Relaxed structures: Bi4Te3

In Bi4Te3, one Bi atom in 16 (6-fold site) was replaced by Ge, Sn or Pb. All runs used one cell of 28 atoms, in which the atoms and the lattice relaxed.

Ge substituting for Bi (6-fold site) in Bi4Te3 (R-3m), 1 in 16, relaxed in r2SCAN:
{"group": "R3m", "cell": {"a": 8.855, "c": 43.759}, "sites": [["Bi", "3a", 0, 0, 0.2079], ["Bi", "3a", 0, 0, 0.3535], ["Bi", "3a", 0, 0, 0.6474], ["Bi", "9b", 0.0011, 0.5005, 0.7872], ["Bi", "9b", 0.0012, 0.5006, 0.2136], ["Bi", "9b", 0.0021, 0.5011, 0.3523], ["Bi", "9b", 0.1678, 0.3356, 0.982], ["Ge", "3a", 0, 0, 0.7835], ["Te", "3a", 0, 0, 0.0812], ["Te", "3a", 0, 0, 0.5001], ["Te", "3a", 0, 0, 0.9193], ["Te", "9b", 0.0026, 0.5013, 0.9183], ["Te", "9b", 0.003, 0.5015, 0.4996], ["Te", "9b", 0.1743, 0.3486, 0.416]]}

Ge substituting for Bi (6-fold site) in Bi4Te3 (R-3m), 1 in 16, relaxed in PBEsol:
{"group": "R3m", "cell": {"a": 8.773, "c": 41.76}, "sites": [["Bi", "3a", 0, 0, 0.2098], ["Bi", "3a", 0, 0, 0.3556], ["Bi", "3a", 0, 0, 0.6458], ["Bi", "9b", 0.0003, 0.5001, 0.7855], ["Bi", "9b", 0.0027, 0.5014, 0.3533], ["Bi", "9b", 0.1671, 0.3342, 0.5478], ["Bi", "9b", 0.1688, 0.3377, 0.981], ["Ge", "3a", 0, 0, 0.7844], ["Te", "3a", 0, 0, 0.0774], ["Te", "3a", 0, 0, 0.5], ["Te", "3a", 0, 0, 0.9229], ["Te", "9b", 0.0048, 0.5024, 0.9216], ["Te", "9b", 0.0081, 0.504, 0.4991], ["Te", "9b", 0.1754, 0.3508, 0.413]]}

Ge substituting for Bi (6-fold site) in Bi4Te3 (R-3m), 1 in 16, relaxed in r2SCAN+rVV10:
{"group": "R3m", "cell": {"a": 8.807, "c": 42.856}, "sites": [["Bi", "3a", 0, 0, 0.1457], ["Bi", "3a", 0, 0, 0.2913], ["Bi", "3a", 0, 0, 0.8532], ["Bi", "9b", 0.003, 0.5015, 0.8517], ["Bi", "9b", 0.1668, 0.3336, 0.6193], ["Bi", "9b", 0.167, 0.3341, 0.0469], ["Bi", "9b", 0.1678, 0.3356, 0.4806], ["Ge", "3a", 0, 0, 0.7164], ["Te", "3a", 0, 0, 0.4205], ["Te", "3a", 0, 0, 0.5791], ["Te", "3a", 0, 0, 0.9999], ["Te", "9b", 0.0156, 0.5078, 0.4187], ["Te", "9b", 0.1685, 0.337, 0.9135], ["Te", "9b", 0.1693, 0.3386, 0.3339]]}

Ge substituting for Bi (6-fold site) in Bi4Te3 (R-3m), 1 in 16, relaxed in HSE06:
{"group": "R3m", "cell": {"a": 8.8, "c": 43.558}, "sites": [["Bi", "3a", 0, 0, 0.2079], ["Bi", "3a", 0, 0, 0.3535], ["Bi", "3a", 0, 0, 0.6473], ["Bi", "9b", 0.0008, 0.5004, 0.7871], ["Bi", "9b", 0.0013, 0.5006, 0.2135], ["Bi", "9b", 0.0023, 0.5011, 0.3524], ["Bi", "9b", 0.1676, 0.3352, 0.982], ["Ge", "3a", 0, 0, 0.7843], ["Te", "3a", 0, 0, 0.0811], ["Te", "3a", 0, 0, 0.5], ["Te", "3a", 0, 0, 0.9193], ["Te", "9b", 0.0025, 0.5013, 0.9183], ["Te", "9b", 0.0032, 0.5016, 0.4996], ["Te", "9b", 0.1742, 0.3483, 0.416]]}

Sn substituting for Bi (6-fold site) in Bi4Te3 (R-3m), 1 in 16, relaxed in r2SCAN:
{"group": "R3m", "cell": {"a": 8.894, "c": 43.793}, "sites": [["Bi", "3a", 0, 0, 0.3524], ["Bi", "3a", 0, 0, 0.6471], ["Bi", "3a", 0, 0, 0.7902], ["Bi", "9b", 0.0014, 0.5007, 0.2133], ["Bi", "9b", 0.0018, 0.5009, 0.3517], ["Bi", "9b", 0.167, 0.334, 0.9814], ["Bi", "9b", 0.1671, 0.3342, 0.1199], ["Sn", "3a", 0, 0, 0.2135], ["Te", "3a", 0, 0, 0.081], ["Te", "3a", 0, 0, 0.5], ["Te", "3a", 0, 0, 0.9187], ["Te", "9b", 0.0008, 0.5004, 0.4996], ["Te", "9b", 0.0018, 0.5009, 0.9184], ["Te", "9b", 0.1669, 0.3338, 0.4148]]}

Sn substituting for Bi (6-fold site) in Bi4Te3 (R-3m), 1 in 16, relaxed in PBEsol:
{"group": "R3m", "cell": {"a": 8.817, "c": 41.788}, "sites": [["Bi", "3a", 0, 0, 0.1456], ["Bi", "3a", 0, 0, 0.2882], ["Bi", "3a", 0, 0, 0.8536], ["Bi", "9b", 0.0003, 0.5001, 0.2854], ["Bi", "9b", 0.0011, 0.5005, 0.7147], ["Bi", "9b", 0.0027, 0.5014, 0.8529], ["Bi", "9b", 0.1671, 0.3341, 0.4802], ["Sn", "3a", 0, 0, 0.7142], ["Te", "3a", 0, 0, 0], ["Te", "3a", 0, 0, 0.4225], ["Te", "3a", 0, 0, 0.5774], ["Te", "9b", 0.0035, 0.5018, 0.4218], ["Te", "9b", 0.1674, 0.3348, 0.3332], ["Te", "9b", 0.1676, 0.3352, 0.9113]]}

Sn substituting for Bi (6-fold site) in Bi4Te3 (R-3m), 1 in 16, relaxed in r2SCAN+rVV10:
{"group": "R3m", "cell": {"a": 8.847, "c": 42.892}, "sites": [["Bi", "3a", 0, 0, 0.1465], ["Bi", "3a", 0, 0, 0.2893], ["Bi", "3a", 0, 0, 0.8528], ["Bi", "9b", 0.0014, 0.5007, 0.714], ["Bi", "9b", 0.0022, 0.5011, 0.8521], ["Bi", "9b", 0.1668, 0.3336, 0.6193], ["Bi", "9b", 0.167, 0.334, 0.4809], ["Sn", "3a", 0, 0, 0.7138], ["Te", "3a", 0, 0, 0.4203], ["Te", "3a", 0, 0, 0.5794], ["Te", "3a", 0, 0, 0], ["Te", "9b", 0.0026, 0.5013, 0.4199], ["Te", "9b", 0.1667, 0.3335, 0.333], ["Te", "9b", 0.1672, 0.3344, 0.9133]]}

Sn substituting for Bi (6-fold site) in Bi4Te3 (R-3m), 1 in 16, relaxed in HSE06:
{"group": "R3m", "cell": {"a": 8.842, "c": 43.537}, "sites": [["Bi", "3a", 0, 0, 0.3525], ["Bi", "3a", 0, 0, 0.6471], ["Bi", "3a", 0, 0, 0.7901], ["Bi", "9b", 0.0016, 0.5008, 0.3518], ["Bi", "9b", 0.0017, 0.5008, 0.2134], ["Bi", "9b", 0.167, 0.334, 0.9813], ["Bi", "9b", 0.1672, 0.3345, 0.1198], ["Sn", "3a", 0, 0, 0.2134], ["Te", "3a", 0, 0, 0.0809], ["Te", "3a", 0, 0, 0.5], ["Te", "3a", 0, 0, 0.9188], ["Te", "9b", 0.0006, 0.5003, 0.9187], ["Te", "9b", 0.0016, 0.5008, 0.4995], ["Te", "9b", 0.1667, 0.3334, 0.4146]]}

Pb substituting for Bi (6-fold site) in Bi4Te3 (R-3m), 1 in 16, relaxed in r2SCAN:
{"group": "R3m", "cell": {"a": 8.918, "c": 43.779}, "sites": [["Bi", "3a", 0, 0, 0.2118], ["Bi", "3a", 0, 0, 0.3522], ["Bi", "3a", 0, 0, 0.648], ["Bi", "9b", 0.0001, 0.5, 0.2132], ["Bi", "9b", 0.1667, 0.3333, 0.6852], ["Bi", "9b", 0.167, 0.3341, 0.9815], ["Bi", "9b", 0.1683, 0.3366, 0.1195], ["Pb", "3a", 0, 0, 0.7874], ["Te", "3a", 0, 0, 0.0813], ["Te", "3a", 0, 0, 0.4999], ["Te", "3a", 0, 0, 0.9187], ["Te", "9b", 0.0058, 0.5029, 0.0809], ["Te", "9b", 0.1674, 0.3347, 0.2521], ["Te", "9b", 0.169, 0.3379, 0.8345]]}

Pb substituting for Bi (6-fold site) in Bi4Te3 (R-3m), 1 in 16, relaxed in PBEsol:
{"group": "R3m", "cell": {"a": 8.834, "c": 41.878}, "sites": [["Bi", "3a", 0, 0, 0.3532], ["Bi", "3a", 0, 0, 0.6466], ["Bi", "3a", 0, 0, 0.7866], ["Bi", "9b", 0.0003, 0.5001, 0.7856], ["Bi", "9b", 0.001, 0.5005, 0.3531], ["Bi", "9b", 0.0022, 0.5011, 0.2149], ["Bi", "9b", 0.1667, 0.3334, 0.9803], ["Pb", "3a", 0, 0, 0.2138], ["Te", "3a", 0, 0, 0.0777], ["Te", "3a", 0, 0, 0.5], ["Te", "3a", 0, 0, 0.9223], ["Te", "9b", 0.0006, 0.5003, 0.0778], ["Te", "9b", 0.0037, 0.5019, 0.4991], ["Te", "9b", 0.1686, 0.3371, 0.2557]]}

Pb substituting for Bi (6-fold site) in Bi4Te3 (R-3m), 1 in 16, relaxed in r2SCAN+rVV10:
{"group": "R3m", "cell": {"a": 8.867, "c": 42.94}, "sites": [["Bi", "3a", 0, 0, 0.1474], ["Bi", "3a", 0, 0, 0.2875], ["Bi", "3a", 0, 0, 0.8524], ["Bi", "9b", 0, 0.5, 0.1476], ["Bi", "9b", 0.0001, 0.5001, 0.2863], ["Bi", "9b", 0.0008, 0.5004, 0.8523], ["Bi", "9b", 0.003, 0.5015, 0.7144], ["Pb", "3a", 0, 0, 0.713], ["Te", "3a", 0, 0, 0], ["Te", "3a", 0, 0, 0.4203], ["Te", "3a", 0, 0, 0.5797], ["Te", "9b", 0.001, 0.5005, 0.5798], ["Te", "9b", 0.0041, 0.5021, 0.999], ["Te", "9b", 0.169, 0.338, 0.7539]]}

Pb substituting for Bi (6-fold site) in Bi4Te3 (R-3m), 1 in 16, relaxed in HSE06:
{"group": "R3m", "cell": {"a": 8.866, "c": 43.565}, "sites": [["Bi", "3a", 0, 0, 0.3521], ["Bi", "3a", 0, 0, 0.6477], ["Bi", "3a", 0, 0, 0.7881], ["Bi", "9b", 0.0001, 0.5001, 0.6481], ["Bi", "9b", 0.0007, 0.5004, 0.352], ["Bi", "9b", 0.0036, 0.5018, 0.2138], ["Bi", "9b", 0.1667, 0.3334, 0.1202], ["Pb", "3a", 0, 0, 0.2125], ["Te", "3a", 0, 0, 0.0812], ["Te", "3a", 0, 0, 0.5], ["Te", "3a", 0, 0, 0.9187], ["Te", "9b", 0.0018, 0.5009, 0.0812], ["Te", "9b", 0.0051, 0.5025, 0.4987], ["Te", "9b", 0.1701, 0.3402, 0.2526]]}
